Relaxed structures: PdNiGe2

Biaxial strain was applied to PdNiGe2 in the (010) plane. Positive strain is tensile. Indices refer to the conventional cell of the ordered crystal (P21/m). The atoms and the rest of the lattice relaxed, so that the only stress is the imposed one.

PdNiGe2 (P21/m), -3% biaxial strain in the (010) plane, relaxed in PBEsol (Quantum ESPRESSO):
{"group": "P2_1/m", "cell": {"a": 5.355, "b": 3.658, "c": 5.808, "beta": 90.31}, "sites": [["Ge", "2e", 0.1659, 0.25, 0.4023], ["Ge", "2e", 0.2938, 0.75, 0.9074], ["Ni", "2e", 0.0103, 0.25, 0.8115], ["Pd", "2e", 0.4932, 0.75, 0.3086]]}

PdNiGe2 (P21/m), -1.5% biaxial strain in the (010) plane, relaxed in PBEsol (Quantum ESPRESSO):
{"group": "P2_1/m", "cell": {"a": 5.438, "b": 3.582, "c": 5.898, "beta": 90.31}, "sites": [["Ge", "2e", 0.1682, 0.25, 0.4074], ["Ge", "2e", 0.2926, 0.75, 0.913], ["Ni", "2e", 0.009, 0.25, 0.8107], ["Pd", "2e", 0.4949, 0.75, 0.3075]]}

PdNiGe2 (P21/m), +1.5% biaxial strain in the (010) plane, relaxed in PBEsol (Quantum ESPRESSO):
{"group": "P2_1/m", "cell": {"a": 5.603, "b": 3.427, "c": 6.078, "beta": 90.31}, "sites": [["Ge", "2e", 0.1713, 0.25, 0.4165], ["Ge", "2e", 0.291, 0.75, 0.9237], ["Ni", "2e", 0.0069, 0.25, 0.8099], ["Pd", "2e", 0.4979, 0.75, 0.3061]]}

PdNiGe2 (P21/m), +3% biaxial strain in the (010) plane, relaxed in PBEsol (Quantum ESPRESSO):
{"group": "P2_1/m", "cell": {"a": 5.686, "b": 3.335, "c": 6.167, "beta": 90.31}, "sites": [["Ge", "2e", 0.173, 0.25, 0.4205], ["Ge", "2e", 0.2908, 0.75, 0.9295], ["Ni", "2e", 0.0062, 0.25, 0.81], ["Pd", "2e", 0.4994, 0.75, 0.3056]]}

PdNiGe2 (P21/m), +3% biaxial strain in the (010) plane, other dimensions held, relaxed in PBEsol (Quantum ESPRESSO):
{"group": "P2_1/m", "cell": {"a": 5.686, "b": 3.506, "c": 6.167, "beta": 90.31}, "sites": [["Ge", "2e", 0.1747, 0.25, 0.4154], ["Ge", "2e", 0.2876, 0.75, 0.922], ["Ni", "2e", 0.0044, 0.25, 0.8071], ["Pd", "2e", 0.4996, 0.25, 0.6958]]}
